Relaxed structures: NbV4W5

Films of NbV4W5 with (110) faces were cut to different thicknesses. Each has the bulk's composition, and bare surfaces. The in-plane lattice was held at the bulk's, and all atoms relaxed.

NbV4W5 (P4/mmm), relaxed in PBEsol:
{"group": "P4/mmm", "cell": {"a": 3.083, "c": 15.399}, "sites": [["Nb", "1a", 0, 0, 0], ["V", "2g", 0, 0, 0.2052], ["V", "2g", 0, 0, 0.4019], ["W", "1d", 0.5, 0.5, 0.5], ["W", "2h", 0.5, 0.5, 0.1079], ["W", "2h", 0.5, 0.5, 0.3041]]}

The (110) surface of NbV4W5 (P4/mmm), 4.4 Å film, relaxed in r2SCAN:
20
Lattice="15.4774 0 0 0 4.3874 0 0 0 15.1796" pbc="T T F"
Nb 0 2.194 6.378
W 1.636 0 6.622
W 4.673 0 6.593
W 7.739 0 6.602
W 10.804 0 6.593
W 13.841 0 6.622
V 3.158 2.194 6.592
V 6.212 2.194 6.606
V 9.265 2.194 6.606
V 12.319 2.194 6.592
V 3.158 0 8.587
V 6.212 0 8.573
V 9.265 0 8.573
V 12.319 0 8.587
W 1.636 2.194 8.558
W 4.673 2.194 8.587
W 7.739 2.194 8.577
W 10.804 2.194 8.587
W 13.841 2.194 8.558
Nb 0 0 8.801

The (110) surface of NbV4W5 (P4/mmm), 4.4 Å film, relaxed in PBEsol:
20
Lattice="15.3992 0 0 0 4.3594 0 0 0 15.1796" pbc="T T F"
Nb 0 2.18 6.402
W 1.628 0 6.618
W 4.651 0 6.6
W 7.7 0 6.604
W 10.748 0 6.6
W 13.771 0 6.618
V 3.138 2.18 6.602
V 6.18 2.18 6.615
V 9.219 2.18 6.615
V 12.261 2.18 6.602
V 3.138 0 8.578
V 6.18 0 8.565
V 9.219 0 8.565
V 12.261 0 8.578
W 1.628 2.18 8.562
W 4.651 2.18 8.579
W 7.7 2.18 8.575
W 10.748 2.18 8.579
W 13.771 2.18 8.562
Nb 0 0 8.778

The (110) surface of NbV4W5 (P4/mmm), 6.5 Å film, relaxed in r2SCAN:
30
Lattice="15.4774 0 0 0 4.3874 0 0 0 17.3591" pbc="T T F"
Nb 0 2.194 6.362
W 1.681 0 6.512
W 4.693 0 6.543
W 10.784 0 6.543
W 13.796 0 6.512
W 7.739 0 6.562
V 3.17 2.194 6.568
V 6.214 2.194 6.574
V 9.264 2.194 6.574
V 12.307 2.194 6.568
Nb 0 0 8.68
V 3.146 0 8.68
V 6.209 0 8.68
V 9.269 0 8.68
V 12.332 0 8.68
W 1.621 2.194 8.68
W 4.683 2.194 8.68
W 7.739 2.194 8.68
W 10.795 2.194 8.68
W 13.856 2.194 8.68
W 1.681 0 10.847
W 4.693 0 10.816
W 7.739 0 10.797
W 10.784 0 10.816
W 13.796 0 10.847
V 3.17 2.194 10.792
V 6.214 2.194 10.785
V 9.264 2.194 10.785
V 12.307 2.194 10.792
Nb 0 2.194 10.997

The (110) surface of NbV4W5 (P4/mmm), 6.5 Å film, relaxed in PBEsol:
30
Lattice="15.3992 0 0 0 4.3594 0 0 0 17.3591" pbc="T T F"
Nb 0 2.18 6.382
W 1.673 0 6.526
W 13.726 0 6.526
W 4.671 0 6.556
W 7.7 0 6.573
W 10.728 0 6.556
V 3.154 2.18 6.584
V 6.183 2.18 6.589
V 9.216 2.18 6.589
V 12.245 2.18 6.584
Nb 0 0 8.68
V 3.128 0 8.68
V 6.178 0 8.68
V 9.222 0 8.68
V 12.271 0 8.68
W 1.609 2.18 8.68
W 4.658 2.18 8.68
W 7.7 2.18 8.68
W 10.741 2.18 8.68
W 13.791 2.18 8.68
W 1.673 0 10.833
W 4.671 0 10.803
W 7.7 0 10.786
W 10.728 0 10.803
W 13.726 0 10.833
V 3.154 2.18 10.775
V 6.183 2.18 10.77
V 9.216 2.18 10.77
V 12.245 2.18 10.775
Nb 0 2.18 10.977

The (110) surface of NbV4W5 (P4/mmm), 8.7 Å film, relaxed in r2SCAN:
40
Lattice="15.4774 0 0 0 4.3874 0 0 0 19.5387" pbc="T T F"
Nb 0 2.194 6.34
W 1.685 0 6.496
W 13.793 0 6.496
W 4.693 0 6.568
W 7.739 0 6.586
W 10.785 0 6.568
V 3.17 2.194 6.584
V 6.215 2.194 6.606
V 9.262 2.194 6.606
V 12.307 2.194 6.584
Nb 0 0 8.629
W 1.628 2.194 8.639
W 13.85 2.194 8.639
V 3.148 0 8.667
V 6.207 0 8.68
V 9.27 0 8.68
V 12.33 0 8.667
W 4.681 2.194 8.68
W 7.739 2.194 8.684
W 10.796 2.194 8.68
W 1.628 0 10.9
W 4.681 0 10.859
W 7.739 0 10.855
W 10.796 0 10.859
W 13.85 0 10.9
Nb 0 2.194 10.909
V 3.148 2.194 10.871
V 6.207 2.194 10.858
V 9.27 2.194 10.858
V 12.33 2.194 10.871
V 6.215 0 12.933
V 9.262 0 12.933
V 3.17 0 12.955
V 12.307 0 12.955
W 1.685 2.194 13.042
W 4.693 2.194 12.97
W 7.739 2.194 12.953
W 10.785 2.194 12.97
W 13.793 2.194 13.042
Nb 0 0 13.198

The (110) surface of NbV4W5 (P4/mmm), 8.7 Å film, relaxed in PBEsol:
40
Lattice="15.3992 0 0 0 4.3594 0 0 0 19.5387" pbc="T T F"
Nb 0 2.18 6.37
W 1.674 0 6.514
W 13.726 0 6.514
W 4.668 0 6.586
W 7.7 0 6.603
W 10.731 0 6.586
V 3.154 2.18 6.606
V 6.183 2.18 6.629
V 9.216 2.18 6.629
V 12.245 2.18 6.606
Nb 0 0 8.636
W 1.618 2.18 8.647
W 13.781 2.18 8.647
V 3.132 0 8.673
V 6.176 0 8.686
V 9.223 0 8.686
V 12.267 0 8.673
W 4.657 2.18 8.688
W 7.7 2.18 8.692
W 10.743 2.18 8.688
W 7.7 0 10.846
W 1.618 0 10.891
W 4.657 0 10.85
W 10.743 0 10.85
W 13.781 0 10.891
Nb 0 2.18 10.902
V 3.132 2.18 10.866
V 6.176 2.18 10.852
V 9.223 2.18 10.852
V 12.267 2.18 10.866
V 3.154 0 12.933
V 6.183 0 12.91
V 9.216 0 12.91
V 12.245 0 12.933
W 7.7 2.18 12.936
W 1.674 2.18 13.025
W 4.668 2.18 12.953
W 10.731 2.18 12.953
W 13.726 2.18 13.025
Nb 0 0 13.169
